Relaxed structures: Cu4ZnCdGe2S2Se6

Hydrostatic pressure was applied to Cu4ZnCdGe2S2Se6. The atoms and the lattice relaxed at each pressure.

Cu4ZnCdGe2S2Se6 (Cm), relaxed in HSE06 (VASP):
{"group": "Cm", "cell": {"a": 11.09, "b": 7.966, "c": 7.926, "beta": 90.41}, "sites": [["Cd", "2a", 0.2377, 0.5, 0.2517], ["Cu", "4b", 0.0001, 0.2307, 0.9951], ["Cu", "4b", 0.4995, 0.2411, 0.505], ["Ge", "2a", 0.2385, 0.5, 0.7428], ["Ge", "2a", 0.2459, 0, 0.2423], ["S", "2a", 0.1127, 0.5, 0.5204], ["S", "2a", 0.1237, 0, 0.0091], ["Se", "2a", 0.1049, 0.5, 0.9739], ["Se", "2a", 0.1167, 0, 0.4858], ["Se", "4b", 0.3681, 0.2607, 0.7486], ["Se", "4b", 0.3785, 0.2335, 0.2479], ["Zn", "2a", 0.2419, 0, 0.7537]]}

Cu4ZnCdGe2S2Se6 (Cm), relaxed in PBEsol (GPAW):
{"group": "Cm", "cell": {"a": 10.945, "b": 7.902, "c": 7.869, "beta": 90.36}, "sites": [["Cd", "2a", 0.2381, 0.5, 0.2521], ["Cu", "4b", 0.0002, 0.231, 0.9949], ["Cu", "4b", 0.4999, 0.2407, 0.5052], ["Ge", "2a", 0.2394, 0.5, 0.7425], ["Ge", "2a", 0.2453, 0, 0.2419], ["S", "2a", 0.1092, 0.5, 0.5162], ["S", "2a", 0.119, 0, 0.0032], ["Se", "2a", 0.102, 0.5, 0.9777], ["Se", "2a", 0.1126, 0, 0.4912], ["Se", "4b", 0.3714, 0.2554, 0.7488], ["Se", "4b", 0.3827, 0.2371, 0.2481], ["Zn", "2a", 0.2404, 0, 0.7542]]}

Cu4ZnCdGe2S2Se6 (Cm), relaxed in r2SCAN (VASP):
{"group": "Cm", "cell": {"a": 11.005, "b": 7.934, "c": 7.911, "beta": 90.38}, "sites": [["Cd", "2a", 0.2375, 0.5, 0.2524], ["Cu", "4b", 0.0002, 0.2294, 0.9944], ["Cu", "4b", 0.4997, 0.241, 0.505], ["Ge", "2a", 0.2383, 0.5, 0.743], ["Ge", "2a", 0.2456, 0, 0.2422], ["S", "2a", 0.1097, 0.5, 0.5195], ["S", "2a", 0.1212, 0, 0.0055], ["Se", "2a", 0.1026, 0.5, 0.9756], ["Se", "2a", 0.1145, 0, 0.4894], ["Se", "4b", 0.37, 0.2583, 0.7484], ["Se", "4b", 0.3815, 0.235, 0.2476], ["Zn", "2a", 0.242, 0, 0.7542]]}

Cu4ZnCdGe2S2Se6 (Cm), at 1.5 GPa, relaxed in HSE06 (VASP):
{"group": "Cm", "cell": {"a": 10.995, "b": 7.91, "c": 7.868, "beta": 90.41}, "sites": [["Cd", "2a", 0.2372, 0.5, 0.2517], ["Cu", "4b", 0.0002, 0.2302, 0.995], ["Cu", "4b", 0.4995, 0.2416, 0.505], ["Ge", "2a", 0.2385, 0.5, 0.7429], ["Ge", "2a", 0.2462, 0, 0.2424], ["S", "2a", 0.112, 0.5, 0.5202], ["S", "2a", 0.1238, 0, 0.0087], ["Se", "2a", 0.104, 0.5, 0.9741], ["Se", "2a", 0.1165, 0, 0.4863], ["Se", "4b", 0.3684, 0.2603, 0.7486], ["Se", "4b", 0.3791, 0.2341, 0.2478], ["Zn", "2a", 0.242, 0, 0.7538]]}

Cu4ZnCdGe2S2Se6 (Cm), at 1.5 GPa, relaxed in PBEsol (GPAW):
{"group": "Cm", "cell": {"a": 10.864, "b": 7.851, "c": 7.819, "beta": 90.35}, "sites": [["Cd", "2a", 0.2376, 0.5, 0.2515], ["Cu", "4b", 0.0003, 0.2306, 0.9952], ["Cu", "4b", 0.4999, 0.2411, 0.5055], ["Ge", "2a", 0.2393, 0.5, 0.7422], ["Ge", "2a", 0.2455, 0, 0.2419], ["S", "2a", 0.1089, 0.5, 0.5157], ["S", "2a", 0.1195, 0, 0.0028], ["Se", "2a", 0.1013, 0.5, 0.9773], ["Se", "2a", 0.1127, 0, 0.4913], ["Se", "4b", 0.3714, 0.2553, 0.749], ["Se", "4b", 0.3829, 0.2376, 0.2483], ["Zn", "2a", 0.2406, 0, 0.754]]}

Cu4ZnCdGe2S2Se6 (Cm), at 1.5 GPa, relaxed in r2SCAN (VASP):
{"group": "Cm", "cell": {"a": 10.925, "b": 7.883, "c": 7.856, "beta": 90.38}, "sites": [["Cd", "2a", 0.2373, 0.5, 0.2523], ["Cu", "4b", 0.0004, 0.2292, 0.9942], ["Cu", "4b", 0.4997, 0.2414, 0.5056], ["Ge", "2a", 0.2382, 0.5, 0.7429], ["Ge", "2a", 0.2459, 0, 0.2421], ["S", "2a", 0.1093, 0.5, 0.5191], ["S", "2a", 0.1214, 0, 0.0051], ["Se", "2a", 0.102, 0.5, 0.9758], ["Se", "2a", 0.1145, 0, 0.4895], ["Se", "4b", 0.3699, 0.258, 0.7486], ["Se", "4b", 0.382, 0.2353, 0.2477], ["Zn", "2a", 0.2418, 0, 0.7539]]}

Cu4ZnCdGe2S2Se6 (Cm), at 3 GPa, relaxed in HSE06 (VASP):
{"group": "Cm", "cell": {"a": 10.915, "b": 7.863, "c": 7.82, "beta": 90.4}, "sites": [["Cd", "2a", 0.2366, 0.5, 0.2516], ["Cu", "4b", 0.0003, 0.2297, 0.9949], ["Cu", "4b", 0.4995, 0.242, 0.5051], ["Ge", "2a", 0.2384, 0.5, 0.7429], ["Ge", "2a", 0.2465, 0, 0.2425], ["S", "2a", 0.1113, 0.5, 0.52], ["S", "2a", 0.124, 0, 0.0083], ["Se", "2a", 0.1031, 0.5, 0.9742], ["Se", "2a", 0.1164, 0, 0.4867], ["Se", "4b", 0.3686, 0.26, 0.7486], ["Se", "4b", 0.3796, 0.2348, 0.2478], ["Zn", "2a", 0.2421, 0, 0.7537]]}

Cu4ZnCdGe2S2Se6 (Cm), at 3 GPa, relaxed in PBEsol (GPAW):
{"group": "Cm", "cell": {"a": 10.789, "b": 7.804, "c": 7.775, "beta": 90.35}, "sites": [["Cd", "2a", 0.237, 0.5, 0.2505], ["Cu", "4b", 0.0003, 0.23, 0.9956], ["Cu", "4b", 0.4999, 0.2415, 0.506], ["Ge", "2a", 0.2391, 0.5, 0.7418], ["Ge", "2a", 0.2457, 0, 0.242], ["S", "2a", 0.1087, 0.5, 0.515], ["S", "2a", 0.1201, 0, 0.0027], ["Se", "2a", 0.1004, 0.5, 0.9767], ["Se", "2a", 0.1129, 0, 0.4914], ["Se", "4b", 0.3715, 0.2553, 0.7493], ["Se", "4b", 0.3831, 0.238, 0.2487], ["Zn", "2a", 0.2409, 0, 0.7537]]}

Cu4ZnCdGe2S2Se6 (Cm), at 3 GPa, relaxed in r2SCAN (VASP):
{"group": "Cm", "cell": {"a": 10.852, "b": 7.837, "c": 7.807, "beta": 90.37}, "sites": [["Cd", "2a", 0.2371, 0.5, 0.2517], ["Cu", "4b", 0.0005, 0.229, 0.9942], ["Cu", "4b", 0.4998, 0.2416, 0.5061], ["Ge", "2a", 0.2382, 0.5, 0.7426], ["Ge", "2a", 0.2461, 0, 0.242], ["S", "2a", 0.109, 0.5, 0.5186], ["S", "2a", 0.1215, 0, 0.0049], ["Se", "2a", 0.1015, 0.5, 0.9756], ["Se", "2a", 0.1144, 0, 0.4896], ["Se", "4b", 0.3699, 0.2577, 0.7488], ["Se", "4b", 0.3823, 0.2357, 0.2479], ["Zn", "2a", 0.2415, 0, 0.7537]]}

Cu4ZnCdGe2S2Se6 (Cm), at 4.5 GPa, relaxed in HSE06 (VASP):
{"group": "Cm", "cell": {"a": 10.841, "b": 7.819, "c": 7.775, "beta": 90.39}, "sites": [["Cd", "2a", 0.2359, 0.5, 0.2508], ["Cu", "4b", 0.0003, 0.229, 0.9951], ["Cu", "4b", 0.4996, 0.2423, 0.5054], ["Ge", "2a", 0.2383, 0.5, 0.7426], ["Ge", "2a", 0.2469, 0, 0.2427], ["S", "2a", 0.1108, 0.5, 0.5195], ["S", "2a", 0.1243, 0, 0.008], ["Se", "2a", 0.1021, 0.5, 0.9738], ["Se", "2a", 0.1164, 0, 0.4872], ["Se", "4b", 0.3688, 0.2599, 0.7489], ["Se", "4b", 0.38, 0.2355, 0.248], ["Zn", "2a", 0.2423, 0, 0.7536]]}

Cu4ZnCdGe2S2Se6 (Cm), at 4.5 GPa, relaxed in PBEsol (GPAW):
{"group": "Cm", "cell": {"a": 10.722, "b": 7.762, "c": 7.732, "beta": 90.34}, "sites": [["Cd", "2a", 0.2362, 0.5, 0.2489], ["Cu", "4b", 0.0004, 0.2292, 0.9962], ["Cu", "4b", 0.5, 0.2418, 0.5067], ["Ge", "2a", 0.2389, 0.5, 0.741], ["Ge", "2a", 0.2461, 0, 0.242], ["S", "2a", 0.1085, 0.5, 0.514], ["S", "2a", 0.1208, 0, 0.0024], ["Se", "2a", 0.0994, 0.5, 0.9756], ["Se", "2a", 0.1131, 0, 0.4915], ["Se", "4b", 0.3715, 0.2553, 0.7499], ["Se", "4b", 0.3832, 0.2386, 0.2492], ["Zn", "2a", 0.2412, 0, 0.7533]]}

Cu4ZnCdGe2S2Se6 (Cm), at 4.5 GPa, relaxed in r2SCAN (VASP):
{"group": "Cm", "cell": {"a": 10.784, "b": 7.794, "c": 7.763, "beta": 90.36}, "sites": [["Cd", "2a", 0.2365, 0.5, 0.2516], ["Cu", "4b", 0, 0.2582, 0.5054], ["Cu", "4b", 0.0005, 0.2289, 0.9948], ["Ge", "2a", 0.2384, 0.5, 0.7428], ["Ge", "2a", 0.2461, 0, 0.2421], ["S", "2a", 0.1089, 0.5, 0.5187], ["S", "2a", 0.1216, 0, 0.0048], ["Se", "2a", 0.1009, 0.5, 0.9755], ["Se", "2a", 0.1144, 0, 0.4899], ["Se", "4b", 0.3702, 0.2574, 0.7487], ["Se", "4b", 0.3824, 0.2362, 0.248], ["Zn", "2a", 0.2415, 0, 0.7537]]}
